Computed properties of Cs2PbGeO4 (C2)

The starting structure is that of RbSbO2 (C2/c), with Rb replaced by Cs and Sb replaced by equal parts of Pb and Ge in one ordered arrangement.

VASP relaxed the cell in r2SCAN, with PBE PAW potentials (O, Ge_d, Cs_sv, Pb_d), a 520 eV cutoff, Gaussian smearing of 0.02 eV. That geometry also served for the hybrid PBE0@PBE (GPAW). A copy was also relaxed with PBEsol (Quantum ESPRESSO).

Computing times, on virtual CPUs of a shared Intel Xeon server
Method | k-points | One run
r2SCAN (VASP) | 4×4×5 | not given
PBEsol (Quantum ESPRESSO) | 4×4×5 | 3.3 min on 2 CPUs
mBJ (VASP) | 4×4×5 | not given
PBE0@PBE (GPAW) | 3×3×3 | not given
One run is the wall time to compute the 8-atom cell from scratch, at fixed geometry with those k-points, plus any analysis of its bands, orbitals and charges, which differs between methods.

A machine-learned potential finds that this structure, once disturbed, distorts and gains at least 50 meV per atom. The PBE0@PBE k-mesh misses a band edge, which was reached by a step of 0.14 eV along the r2SCAN bands. Spin-orbit coupling is left out of the properties listed below, though the crystal holds Pb.

The crystal is monoclinic (C2). Its primitive cell in POSCAR format:
Cs2PbGeO4
1.0
3.8219 -5.0617 0.0942
3.8219 5.0617 0.0942
-2.8151 0 5.0277
O Ge Cs Pb
4 1 2 1
Direct
0.7925 0.9881 0.6808
0.0119 0.2075 0.3192
0.8789 0.739 0.0169
0.261 0.1211 0.9831
0.9788 0.0212 0
0.6559 0.3441 0.5
0.3581 0.6419 0
0.0629 0.9371 0.5

Property | Method and value
Band gap (eV) | r2SCAN gives 2.84, PBE0@PBE gives 4.44, PBEsol gives 2.49
Formation energy (eV/atom) | r2SCAN gives −1.638, PBEsol gives −1.532
Volume per atom (Å³) | r2SCAN gives 24.65, PBEsol gives 23.97
Harmonic-mean electron mass (m_e) | r2SCAN gives 1.212, PBEsol gives 1.239

In r2SCAN the gap is indirect; the valence edge is mainly O p; the conduction edge is mainly Pb p and O p.

At 0 K, the machine-learned potential SevenNet-0+D3(BJ) finds a vibration that is very soft or unstable.